Relaxed structures: NiAuIn2

Biaxial strain was applied to NiAuIn2 in the (100) plane. Positive strain is tensile. Indices refer to the conventional cell of the ordered crystal (P2/m). On the hexagonal axes of the simpler crystal in which Ni and Au aren't told apart, (100) is of the type {11-20}. The atoms and the rest of the lattice relaxed, so that the only stress is the imposed one.

NiAuIn2 (P2/m), relaxed in PBE (CP2K):
{"group": "P2/m", "cell": {"a": 5.674, "b": 4.583, "c": 9.45, "beta": 90.38}, "sites": [["Au", "1a", 0, 0, 0], ["Au", "2m", 0.2539, 0, 0.2599], ["In", "2m", 0.2539, 0, 0.7406], ["In", "2n", 0.2488, 0.5, 0.4456], ["In", "2n", 0.2739, 0.5, 0.0781], ["Ni", "1c", 0, 0, 0.5], ["Ni", "1d", 0.5, 0, 0], ["Ni", "1g", 0.5, 0, 0.5]]}

NiAuIn2 (P2/m), -1.5% biaxial strain in the (100) plane, relaxed in PBEsol (GPAW):
{"group": "P2/m", "cell": {"a": 5.675, "b": 4.412, "c": 9.163, "beta": 90.29}, "sites": [["Au", "1a", 0, 0, 0], ["Au", "2m", 0.2552, 0, 0.2601], ["In", "2m", 0.255, 0, 0.7407], ["In", "2n", 0.249, 0.5, 0.4515], ["In", "2n", 0.2748, 0.5, 0.0745], ["Ni", "1c", 0, 0, 0.5], ["Ni", "1d", 0.5, 0, 0], ["Ni", "1g", 0.5, 0, 0.5]]}

NiAuIn2 (P2/m), -1.5% biaxial strain in the (100) plane, relaxed in PBE (CP2K):
{"group": "P2/m", "cell": {"a": 5.772, "b": 4.514, "c": 9.308, "beta": 90.4}, "sites": [["Au", "1a", 0, 0, 0], ["Au", "2m", 0.2547, 0, 0.26], ["In", "2m", 0.2551, 0, 0.7412], ["In", "2n", 0.2487, 0.5, 0.4499], ["In", "2n", 0.2741, 0.5, 0.0751], ["Ni", "1c", 0, 0, 0.5], ["Ni", "1d", 0.5, 0, 0], ["Ni", "1g", 0.5, 0, 0.5]]}

NiAuIn2 (P2/m), -0.75% biaxial strain in the (100) plane, relaxed in PBEsol (GPAW):
{"group": "P2/m", "cell": {"a": 5.624, "b": 4.445, "c": 9.232, "beta": 90.29}, "sites": [["Au", "1a", 0, 0, 0], ["Au", "2m", 0.2548, 0, 0.26], ["In", "2m", 0.2543, 0, 0.7403], ["In", "2n", 0.2491, 0.5, 0.4491], ["In", "2n", 0.2749, 0.5, 0.0762], ["Ni", "1c", 0, 0, 0.5], ["Ni", "1d", 0.5, 0, 0], ["Ni", "1g", 0.5, 0, 0.5]]}

NiAuIn2 (P2/m), -0.75% biaxial strain in the (100) plane, relaxed in PBE (CP2K):
{"group": "P2/m", "cell": {"a": 5.722, "b": 4.548, "c": 9.379, "beta": 90.39}, "sites": [["Au", "1a", 0, 0, 0], ["Au", "2m", 0.2543, 0, 0.26], ["In", "2m", 0.2545, 0, 0.7409], ["In", "2n", 0.2487, 0.5, 0.4477], ["In", "2n", 0.274, 0.5, 0.0767], ["Ni", "1c", 0, 0, 0.5], ["Ni", "1d", 0.5, 0, 0], ["Ni", "1g", 0.5, 0, 0.5]]}

NiAuIn2 (P2/m), +0.75% biaxial strain in the (100) plane, relaxed in PBEsol (GPAW):
{"group": "P2/m", "cell": {"a": 5.524, "b": 4.512, "c": 9.372, "beta": 90.21}, "sites": [["Au", "1a", 0, 0, 0], ["Au", "2m", 0.2543, 0, 0.2598], ["In", "2m", 0.2529, 0, 0.7396], ["In", "2n", 0.2492, 0.5, 0.4445], ["In", "2n", 0.2746, 0.5, 0.0793], ["Ni", "1c", 0, 0, 0.5], ["Ni", "1d", 0.5, 0, 0], ["Ni", "1g", 0.5, 0, 0.5]]}

NiAuIn2 (P2/m), +0.75% biaxial strain in the (100) plane, relaxed in PBE (CP2K):
{"group": "P2/m", "cell": {"a": 5.63, "b": 4.617, "c": 9.521, "beta": 90.35}, "sites": [["Au", "1a", 0, 0, 0], ["Au", "2m", 0.2536, 0, 0.2599], ["In", "2m", 0.2534, 0, 0.7402], ["In", "2n", 0.2489, 0.5, 0.4437], ["In", "2n", 0.2737, 0.5, 0.0793], ["Ni", "1c", 0, 0, 0.5], ["Ni", "1d", 0.5, 0, 0], ["Ni", "1g", 0.5, 0, 0.5]]}

NiAuIn2 (P2/m), +1.5% biaxial strain in the (100) plane, relaxed in PBEsol (GPAW):
{"group": "P2/m", "cell": {"a": 5.488, "b": 4.546, "c": 9.442, "beta": 90.17}, "sites": [["Au", "1a", 0, 0, 0], ["Au", "2m", 0.2541, 0, 0.2597], ["In", "2m", 0.2524, 0, 0.7392], ["In", "2n", 0.2494, 0.5, 0.4428], ["In", "2n", 0.2742, 0.5, 0.0802], ["Ni", "1c", 0, 0, 0.5], ["Ni", "1d", 0.5, 0, 0], ["Ni", "1g", 0.5, 0, 0.5]]}

NiAuIn2 (P2/m), +1.5% biaxial strain in the (100) plane, relaxed in PBE (CP2K):
{"group": "P2/m", "cell": {"a": 5.592, "b": 4.651, "c": 9.592, "beta": 90.33}, "sites": [["Au", "1a", 0, 0, 0], ["Au", "2m", 0.2534, 0, 0.2598], ["In", "2m", 0.2529, 0, 0.7399], ["In", "2n", 0.249, 0.5, 0.442], ["In", "2n", 0.2734, 0.5, 0.0803], ["Ni", "1c", 0, 0, 0.5], ["Ni", "1d", 0.5, 0, 0], ["Ni", "1g", 0.5, 0, 0.5]]}

NiAuIn2 (P2/m), +1.5% biaxial strain in the (100) plane, other dimensions held, relaxed in PBEsol (GPAW):
{"group": "P2/m", "cell": {"a": 5.571, "b": 4.546, "c": 9.442, "beta": 90.27}, "sites": [["Au", "1a", 0, 0, 0], ["Au", "2m", 0.2545, 0, 0.2599], ["In", "2m", 0.2529, 0, 0.7394], ["In", "2n", 0.2492, 0.5, 0.4443], ["In", "2n", 0.2747, 0.5, 0.0791], ["Ni", "1c", 0, 0, 0.5], ["Ni", "1d", 0.5, 0, 0], ["Ni", "1g", 0.5, 0, 0.5]]}

NiAuIn2 (P2/m), +1.5% biaxial strain in the (100) plane, other dimensions held, relaxed in PBE (CP2K):
{"group": "P2/m", "cell": {"a": 5.675, "b": 4.651, "c": 9.592, "beta": 90.37}, "sites": [["Au", "1a", 0, 0, 0], ["Au", "2m", 0.2539, 0, 0.26], ["In", "2m", 0.2533, 0, 0.7401], ["In", "2n", 0.2489, 0.5, 0.4436], ["In", "2n", 0.2737, 0.5, 0.0792], ["Ni", "1c", 0, 0, 0.5], ["Ni", "1d", 0.5, 0, 0], ["Ni", "1g", 0.5, 0, 0.5]]}
